Relaxed structures: MnFe5CoGe

Biaxial strain was applied to MnFe5CoGe in the (100) plane. Positive strain is tensile. Indices refer to the conventional cell of the ordered crystal (P2/m). The atoms and the rest of the lattice relaxed, so that the only stress is the imposed one.

MnFe5CoGe (P2/m), spin-polarized, relaxed in r2SCAN:
{"group": "P2/m", "cell": {"a": 7.044, "b": 4.047, "c": 7.089, "beta": 109.65}, "sites": [["Co", "1a", 0, 0, 0], ["Co", "1e", 0.5, 0.5, 0], ["Fe", "2m", 0.12, 0, 0.3682], ["Fe", "2m", 0.2477, 0, 0.7448], ["Fe", "2m", 0.3734, 0, 0.1161], ["Fe", "2n", 0.1281, 0.5, 0.8832], ["Fe", "2n", 0.3761, 0.5, 0.639], ["Ge", "1f", 0, 0.5, 0.5], ["Ge", "1g", 0.5, 0, 0.5], ["Mn", "2n", 0.2548, 0.5, 0.2615]]}

MnFe5CoGe (P2/m), spin-polarized, relaxed in PBEsol:
{"group": "P2/m", "cell": {"a": 6.864, "b": 3.969, "c": 6.901, "beta": 109.23}, "sites": [["Co", "1a", 0, 0, 0], ["Co", "1e", 0.5, 0.5, 0], ["Fe", "2m", 0.122, 0, 0.3666], ["Fe", "2m", 0.25, 0, 0.7493], ["Fe", "2m", 0.3725, 0, 0.1187], ["Fe", "2n", 0.1277, 0.5, 0.8821], ["Fe", "2n", 0.3785, 0.5, 0.6335], ["Ge", "1f", 0, 0.5, 0.5], ["Ge", "1g", 0.5, 0, 0.5], ["Mn", "2n", 0.2506, 0.5, 0.2539]]}

MnFe5CoGe (P2/m), +1% biaxial strain in the (100) plane, spin-polarized, relaxed in r2SCAN:
{"group": "P2/m", "cell": {"a": 7.023, "b": 4.087, "c": 7.159, "beta": 109.93}, "sites": [["Co", "1a", 0, 0, 0], ["Co", "1e", 0.5, 0.5, 0], ["Fe", "2m", 0.12, 0, 0.3683], ["Fe", "2m", 0.2476, 0, 0.7448], ["Fe", "2m", 0.3733, 0, 0.1159], ["Fe", "2n", 0.1283, 0.5, 0.8834], ["Fe", "2n", 0.3755, 0.5, 0.6394], ["Ge", "1f", 0, 0.5, 0.5], ["Ge", "1g", 0.5, 0, 0.5], ["Mn", "2n", 0.2551, 0.5, 0.2619]]}

MnFe5CoGe (P2/m), +1% biaxial strain in the (100) plane, spin-polarized, relaxed in PBEsol:
{"group": "P2/m", "cell": {"a": 6.84, "b": 4.009, "c": 6.97, "beta": 109.42}, "sites": [["Co", "1a", 0, 0, 0], ["Co", "1e", 0.5, 0.5, 0], ["Fe", "2m", 0.1219, 0, 0.3664], ["Fe", "2m", 0.25, 0, 0.7493], ["Fe", "2m", 0.3724, 0, 0.1185], ["Fe", "2n", 0.1279, 0.5, 0.8824], ["Fe", "2n", 0.3786, 0.5, 0.6342], ["Ge", "1f", 0, 0.5, 0.5], ["Ge", "1g", 0.5, 0, 0.5], ["Mn", "2n", 0.2505, 0.5, 0.2543]]}

MnFe5CoGe (P2/m), +2% biaxial strain in the (100) plane, spin-polarized, relaxed in r2SCAN:
{"group": "P2/m", "cell": {"a": 7.007, "b": 4.128, "c": 7.23, "beta": 110.19}, "sites": [["Co", "1a", 0, 0, 0], ["Co", "1e", 0.5, 0.5, 0], ["Fe", "2m", 0.1201, 0, 0.3684], ["Fe", "2m", 0.2475, 0, 0.7449], ["Fe", "2m", 0.3732, 0, 0.1158], ["Fe", "2n", 0.1285, 0.5, 0.8836], ["Fe", "2n", 0.375, 0.5, 0.6398], ["Ge", "1f", 0, 0.5, 0.5], ["Ge", "1g", 0.5, 0, 0.5], ["Mn", "2n", 0.2555, 0.5, 0.2623]]}

MnFe5CoGe (P2/m), +2% biaxial strain in the (100) plane, spin-polarized, relaxed in PBEsol:
{"group": "P2/m", "cell": {"a": 6.819, "b": 4.048, "c": 7.039, "beta": 109.56}, "sites": [["Co", "1a", 0, 0, 0], ["Co", "1e", 0.5, 0.5, 0], ["Fe", "2m", 0.1218, 0, 0.366], ["Fe", "2m", 0.2499, 0, 0.7492], ["Fe", "2m", 0.3724, 0, 0.1183], ["Fe", "2n", 0.128, 0.5, 0.8828], ["Fe", "2n", 0.3786, 0.5, 0.6351], ["Ge", "1f", 0, 0.5, 0.5], ["Ge", "1g", 0.5, 0, 0.5], ["Mn", "2n", 0.2506, 0.5, 0.2548]]}

MnFe5CoGe (P2/m), +3% biaxial strain in the (100) plane, spin-polarized, relaxed in r2SCAN:
{"group": "P2/m", "cell": {"a": 6.997, "b": 4.168, "c": 7.301, "beta": 110.48}, "sites": [["Co", "1a", 0, 0, 0], ["Co", "1e", 0.5, 0.5, 0], ["Fe", "2m", 0.1201, 0, 0.3687], ["Fe", "2m", 0.2474, 0, 0.7451], ["Fe", "2m", 0.3732, 0, 0.1156], ["Fe", "2n", 0.1287, 0.5, 0.8837], ["Fe", "2n", 0.3744, 0.5, 0.6403], ["Ge", "1f", 0, 0.5, 0.5], ["Ge", "1g", 0.5, 0, 0.5], ["Mn", "2n", 0.2561, 0.5, 0.2627]]}

MnFe5CoGe (P2/m), +3% biaxial strain in the (100) plane, spin-polarized, relaxed in PBEsol:
{"group": "P2/m", "cell": {"a": 6.799, "b": 4.088, "c": 7.108, "beta": 109.67}, "sites": [["Co", "1a", 0, 0, 0], ["Co", "1e", 0.5, 0.5, 0], ["Fe", "2m", 0.1217, 0, 0.3656], ["Fe", "2m", 0.2499, 0, 0.7492], ["Fe", "2m", 0.3724, 0, 0.118], ["Fe", "2n", 0.128, 0.5, 0.8833], ["Fe", "2n", 0.3785, 0.5, 0.636], ["Ge", "1f", 0, 0.5, 0.5], ["Ge", "1g", 0.5, 0, 0.5], ["Mn", "2n", 0.2508, 0.5, 0.2554]]}

MnFe5CoGe (P2/m), +3% biaxial strain in the (100) plane, other dimensions held, spin-polarized, relaxed in r2SCAN:
{"group": "P2/m", "cell": {"a": 7.069, "b": 4.168, "c": 7.301, "beta": 110.21}, "sites": [["Co", "1a", 0, 0, 0], ["Co", "1e", 0.5, 0.5, 0], ["Fe", "2m", 0.1198, 0, 0.369], ["Fe", "2m", 0.2474, 0, 0.7451], ["Fe", "2m", 0.3734, 0, 0.1155], ["Fe", "2n", 0.1288, 0.5, 0.8837], ["Fe", "2n", 0.3746, 0.5, 0.6408], ["Ge", "1f", 0, 0.5, 0.5], ["Ge", "1g", 0.5, 0, 0.5], ["Mn", "2n", 0.2561, 0.5, 0.263]]}

MnFe5CoGe (P2/m), +3% biaxial strain in the (100) plane, other dimensions held, spin-polarized, relaxed in PBEsol:
{"group": "P2/m", "cell": {"a": 6.887, "b": 4.088, "c": 7.108, "beta": 109.76}, "sites": [["Co", "1a", 0, 0, 0], ["Co", "1e", 0.5, 0.5, 0], ["Fe", "2m", 0.1217, 0, 0.3656], ["Fe", "2m", 0.2496, 0, 0.7492], ["Fe", "2m", 0.3725, 0, 0.1177], ["Fe", "2n", 0.1279, 0.5, 0.8834], ["Fe", "2n", 0.3782, 0.5, 0.6363], ["Ge", "1f", 0, 0.5, 0.5], ["Ge", "1g", 0.5, 0, 0.5], ["Mn", "2n", 0.2512, 0.5, 0.2554]]}
